Relaxed structures: TiSn3S4Te4

In TiSn3S4Te4, a fraction x of the Te atoms was replaced by Se. Every composition used one cell of 12 atoms with 4 of these sites, and the atoms and the lattice relaxed.

TiSn3S4Te3Se (Cm), relaxed in r2SCAN (VASP):
{"group": "Cm", "cell": {"a": 12.936, "b": 8.305, "c": 7.322, "beta": 124.21}, "sites": [["S", "4b", 0.0048, 0.2929, 0.2708], ["S", "4b", 0.4938, 0.2091, 0.7301], ["Se", "2a", 0.2459, 0, 0.7529], ["Sn", "2a", 0.0011, 0.5, 0.0014], ["Sn", "4b", 0.249, 0.24, 0.5025], ["Te", "2a", 0.2284, 0, 0.1994], ["Te", "2a", 0.2633, 0.5, 0.7979], ["Te", "2a", 0.275, 0.5, 0.2467], ["Ti", "2a", 0.4913, 0, 0.4949]]}

TiSn3S4Te3Se (Cm), relaxed in PBEsol (VASP):
{"group": "Cm", "cell": {"a": 12.727, "b": 8.331, "c": 7.155, "beta": 124.13}, "sites": [["S", "4b", 0.0027, 0.2897, 0.7371], ["S", "4b", 0.498, 0.2073, 0.2677], ["Se", "2a", 0.2572, 0.5, 0.2702], ["Sn", "2a", 0.4971, 0, 0.9988], ["Sn", "4b", 0.251, 0.2618, 0.0037], ["Te", "2a", 0.2171, 0, 0.6795], ["Te", "2a", 0.238, 0, 0.2817], ["Te", "2a", 0.2745, 0.5, 0.7347], ["Ti", "2a", 0.0126, 0.5, 0.5182]]}

TiSn3S4Te2Se2 (C2/m), relaxed in PBEsol (VASP):
{"group": "C2/m", "cell": {"a": 12.463, "b": 8.029, "c": 7.139, "beta": 121.46}, "sites": [["S", "8j", 0.0051, 0.2812, 0.2702], ["Se", "4i", 0.2428, 0.5, 0.7572], ["Sn", "2b", 0, 0.5, 0], ["Sn", "4f", 0.25, 0.25, 0.5], ["Te", "4i", 0.2248, 0, 0.7726], ["Ti", "2d", 0, 0.5, 0.5]]}

TiSn3S4TeSe3 (Cm), relaxed in PBEsol (VASP):
{"group": "Cm", "cell": {"a": 12.497, "b": 7.84, "c": 7.126, "beta": 122.33}, "sites": [["S", "4b", 0.0035, 0.2786, 0.2689], ["S", "4b", 0.4959, 0.2265, 0.731], ["Se", "2a", 0.2415, 0.5, 0.7638], ["Se", "2a", 0.2429, 0, 0.7649], ["Se", "2a", 0.2506, 0, 0.2374], ["Sn", "2a", 0.0009, 0.5, 0.9996], ["Sn", "4b", 0.2493, 0.2448, 0.5044], ["Te", "2a", 0.2764, 0.5, 0.2283], ["Ti", "2a", 0.4903, 0, 0.4974]]}

TiSn3S4Se4 (C2/m), relaxed in r2SCAN (VASP):
{"group": "C2/m", "cell": {"a": 12.607, "b": 7.693, "c": 7.322, "beta": 123.6}, "sites": [["S", "8j", 0.0035, 0.2735, 0.2651], ["Se", "4i", 0.2432, 0, 0.7524], ["Se", "4i", 0.2487, 0.5, 0.757], ["Sn", "2b", 0, 0.5, 0], ["Sn", "4f", 0.25, 0.25, 0.5], ["Ti", "2d", 0, 0.5, 0.5]]}

TiSn3S4Se4 (C2/m), relaxed in PBEsol (VASP):
{"group": "C2/m", "cell": {"a": 12.414, "b": 7.655, "c": 7.198, "beta": 123.07}, "sites": [["S", "8j", 0.0015, 0.2716, 0.2654], ["Se", "4i", 0.2404, 0, 0.756], ["Se", "4i", 0.2484, 0.5, 0.763], ["Sn", "2b", 0, 0.5, 0], ["Sn", "4f", 0.25, 0.25, 0.5], ["Ti", "2d", 0, 0.5, 0.5]]}
